Relaxed structures: Sc2SbBi

In Sc2SbBi, every Sc atom was replaced by Al, Ti, Mn or Lu. Each began in the structure of Sc2SbBi, and the atoms and the lattice relaxed within its symmetry.

Sc2SbBi (R-3m), relaxed in r2SCAN (our DFT code):
{"group": "R-3m", "cell": {"a": 4.202, "c": 20.615}, "sites": [["Bi", "3a", 0, 0, 0], ["Sb", "3b", 0, 0, 0.5], ["Sc", "6c", 0, 0, 0.2478]]}

Sc2SbBi (R-3m), relaxed in PBEsol (our DFT code):
{"group": "R-3m", "cell": {"a": 4.149, "c": 20.362}, "sites": [["Bi", "3a", 0, 0, 0], ["Sb", "3b", 0, 0, 0.5], ["Sc", "6c", 0, 0, 0.2475]]}

Sc2SbBi (R-3m), relaxed in SOGGA (VASP):
{"group": "R-3m", "cell": {"a": 4.137, "c": 20.307}, "sites": [["Bi", "3a", 0, 0, 0], ["Sb", "3b", 0, 0, 0.5], ["Sc", "6c", 0, 0, 0.2476]]}

Sc2SbBi (R-3m), relaxed in HSE06 (our DFT code):
{"group": "R-3m", "cell": {"a": 4.192, "c": 20.563}, "sites": [["Bi", "3a", 0, 0, 0], ["Sb", "3b", 0, 0, 0.5], ["Sc", "6c", 0, 0, 0.2479]]}

Al2SbBi (R-3m), unstable to distortion according to a learned potential, relaxed in PBEsol (our DFT code):
{"group": "R-3m", "cell": {"a": 4.039, "c": 20.593}, "sites": [["Al", "6c", 0, 0, 0.2443], ["Bi", "3a", 0, 0, 0], ["Sb", "3b", 0, 0, 0.5]]}

Al2SbBi (R-3m), unstable to distortion according to a learned potential, relaxed in SOGGA (VASP):
{"group": "R-3m", "cell": {"a": 4.032, "c": 20.408}, "sites": [["Al", "6c", 0, 0, 0.2447], ["Bi", "3a", 0, 0, 0], ["Sb", "3b", 0, 0, 0.5]]}

Al2SbBi (R-3m), unstable to distortion according to a learned potential, relaxed in HSE06 (our DFT code):
{"group": "R-3m", "cell": {"a": 4.083, "c": 20.329}, "sites": [["Al", "6c", 0, 0, 0.2442], ["Bi", "3a", 0, 0, 0], ["Sb", "3b", 0, 0, 0.5]]}

Ti2SbBi (R-3m), unstable to distortion according to a learned potential, relaxed in PBEsol (our DFT code):
{"group": "R-3m", "cell": {"a": 3.949, "c": 19.53}, "sites": [["Bi", "3a", 0, 0, 0], ["Sb", "3b", 0, 0, 0.5], ["Ti", "6c", 0, 0, 0.242]]}

Ti2SbBi (R-3m), unstable to distortion according to a learned potential, relaxed in SOGGA (VASP):
{"group": "R-3m", "cell": {"a": 3.934, "c": 19.462}, "sites": [["Bi", "3a", 0, 0, 0], ["Sb", "3b", 0, 0, 0.5], ["Ti", "6c", 0, 0, 0.2422]]}

Ti2SbBi (R-3m), unstable to distortion according to a learned potential, relaxed in HSE06 (our DFT code):
{"group": "R-3m", "cell": {"a": 3.958, "c": 19.621}, "sites": [["Bi", "3a", 0, 0, 0], ["Sb", "3b", 0, 0, 0.5], ["Ti", "6c", 0, 0, 0.2415]]}

Mn2SbBi (R-3m), spin-polarized, relaxed in PBEsol (our DFT code):
{"group": "R-3m", "cell": {"a": 3.935, "c": 19.219}, "sites": [["Bi", "3a", 0, 0, 0], ["Mn", "6c", 0, 0, 0.2443], ["Sb", "3b", 0, 0, 0.5]]}

Mn2SbBi (R-3m), spin-polarized, relaxed in SOGGA (VASP):
{"group": "R-3m", "cell": {"a": 3.915, "c": 19.126}, "sites": [["Bi", "3a", 0, 0, 0], ["Mn", "6c", 0, 0, 0.2442], ["Sb", "3b", 0, 0, 0.5]]}

Mn2SbBi (R-3m), spin-polarized, relaxed in HSE06 (our DFT code):
{"group": "R-3m", "cell": {"a": 4.089, "c": 20.014}, "sites": [["Bi", "3a", 0, 0, 0], ["Mn", "6c", 0, 0, 0.2457], ["Sb", "3b", 0, 0, 0.5]]}

Lu2SbBi (R-3m), relaxed in r2SCAN (our DFT code):
{"group": "R-3m", "cell": {"a": 4.338, "c": 21.271}, "sites": [["Bi", "3a", 0, 0, 0], ["Lu", "6c", 0, 0, 0.2482], ["Sb", "3b", 0, 0, 0.5]]}

Lu2SbBi (R-3m), relaxed in SOGGA (VASP):
{"group": "R-3m", "cell": {"a": 4.274, "c": 20.946}, "sites": [["Bi", "3a", 0, 0, 0], ["Lu", "6c", 0, 0, 0.2479], ["Sb", "3b", 0, 0, 0.5]]}

Lu2SbBi (R-3m), relaxed in HSE06 (our DFT code):
{"group": "R-3m", "cell": {"a": 4.351, "c": 21.331}, "sites": [["Bi", "3a", 0, 0, 0], ["Lu", "6c", 0, 0, 0.2482], ["Sb", "3b", 0, 0, 0.5]]}

Mn2SbBi (R-3m), held on the lattice of Sc2SbBi, spin-polarized, relaxed in r2SCAN (our DFT code):
{"group": "R-3m", "cell": {"a": 4.202, "c": 20.618}, "sites": [["Bi", "3a", 0, 0, 0], ["Mn", "6c", 0, 0, 0.2448], ["Sb", "3b", 0, 0, 0.5]]}

Mn2SbBi (R-3m), held on the lattice of Sc2SbBi, spin-polarized, relaxed in PBEsol (our DFT code):
{"group": "R-3m", "cell": {"a": 4.149, "c": 20.362}, "sites": [["Bi", "3a", 0, 0, 0], ["Mn", "6c", 0, 0, 0.2444], ["Sb", "3b", 0, 0, 0.5]]}

Mn2SbBi (R-3m), held on the lattice of Sc2SbBi, spin-polarized, relaxed in SOGGA (VASP):
{"group": "R-3m", "cell": {"a": 4.137, "c": 20.307}, "sites": [["Bi", "3a", 0, 0, 0], ["Mn", "6c", 0, 0, 0.2444], ["Sb", "3b", 0, 0, 0.5]]}

Mn2SbBi (R-3m), held on the lattice of Sc2SbBi, spin-polarized, relaxed in HSE06 (our DFT code):
{"group": "R-3m", "cell": {"a": 4.192, "c": 20.563}, "sites": [["Bi", "3a", 0, 0, 0], ["Mn", "6c", 0, 0, 0.245], ["Sb", "3b", 0, 0, 0.5]]}
